Relaxed structures: BaAl2SnO6

Hydrostatic pressure was applied to BaAl2SnO6. The atoms and the lattice relaxed at each pressure.

BaAl2SnO6 (R32), at 2.5 GPa, relaxed in PBEsol (VASP):
{"group": "R32", "cell": {"a": 5.329, "c": 13.294}, "sites": [["Al", "6c", 0, 0, 0.2573], ["Ba", "3a", 0, 0, 0], ["O", "9d", 0, 0.4692, 0], ["O", "9e", 0, 0.6137, 0.5], ["Sn", "3b", 0, 0, 0.5]]}

BaAl2SnO6 (R32), at 5 GPa, relaxed in PBEsol (VASP):
{"group": "R32", "cell": {"a": 5.307, "c": 13.212}, "sites": [["Al", "6c", 0, 0, 0.2568], ["Ba", "3a", 0, 0, 0], ["O", "9d", 0, 0.4694, 0], ["O", "9e", 0, 0.6125, 0.5], ["Sn", "3b", 0, 0, 0.5]]}

BaAl2SnO6 (R32), at 7.5 GPa, relaxed in PBEsol (VASP):
{"group": "R32", "cell": {"a": 5.287, "c": 13.137}, "sites": [["Al", "6c", 0, 0, 0.2563], ["Ba", "3a", 0, 0, 0], ["O", "9d", 0, 0.4696, 0], ["O", "9e", 0, 0.6115, 0.5], ["Sn", "3b", 0, 0, 0.5]]}
